Relaxed structures: MnFe3Co2

In MnFe3Co2, every Fe atom was replaced by Ni, Ru or Pt. Each began in the structure of MnFe3Co2, and the atoms and the lattice relaxed within its symmetry.

MnFe3Co2 (Pm), spin-polarized, relaxed in r2SCAN (VASP):
{"group": "Pm", "cell": {"a": 2.514, "b": 4.029, "c": 6.997, "beta": 90.26}, "sites": [["Co", "1a", 0.6648, 0, 0.6628], ["Co", "1b", 0.6452, 0.5, 0.1706], ["Fe", "1a", 0.3537, 0, 0.3375], ["Fe", "1b", 0.3727, 0.5, 0.8294], ["Fe", "1b", 0.9886, 0.5, 0.4994], ["Mn", "1a", 0.975, 0, 0.0003]]}

MnNi3Co2 (started in Amm2), spin-polarized, relaxed in r2SCAN (VASP) (doubtful):
{"group": "Pm", "cell": {"a": 2.504, "b": 4.067, "c": 6.669, "beta": 100.75}, "sites": [["Co", "1a", 0.1909, 0, 0.6333], ["Co", "1b", 0.9756, 0.5, 0.1987], ["Mn", "1a", 0.8619, 0, 0.9754], ["Ni", "1a", 0.5315, 0, 0.314], ["Ni", "1b", 0.3003, 0.5, 0.8503], ["Ni", "1b", 0.6398, 0.5, 0.5283]]}

MnPt3Co2 (started in Pmm2), spin-polarized, relaxed in r2SCAN (VASP):
{"group": "Pm", "cell": {"a": 2.726, "b": 4.198, "c": 7.352, "beta": 90.05}, "sites": [["Co", "1a", 0.4156, 0, 0.661], ["Co", "1b", 0.9167, 0.5, 0.1771], ["Mn", "1a", 0.9172, 0, 0.9785], ["Pt", "1a", 0.4173, 0, 0.3025], ["Pt", "1b", 0.4169, 0.5, 0.8593], ["Pt", "1b", 0.9162, 0.5, 0.5215]]}

MnPt3Co2 (Pm), held on the lattice of MnFe3Co2, spin-polarized, relaxed in PBEsol (VASP):
{"group": "Pm", "cell": {"a": 2.432, "b": 3.947, "c": 6.845, "beta": 90.03}, "sites": [["Co", "1a", 0.5832, 0, 0.6668], ["Co", "1b", 0.0835, 0.5, 0.1698], ["Mn", "1a", 0.0834, 0, 0.9769], ["Pt", "1a", 0.5836, 0, 0.3024], ["Pt", "1b", 0.0831, 0.5, 0.5186], ["Pt", "1b", 0.5832, 0.5, 0.8654]]}
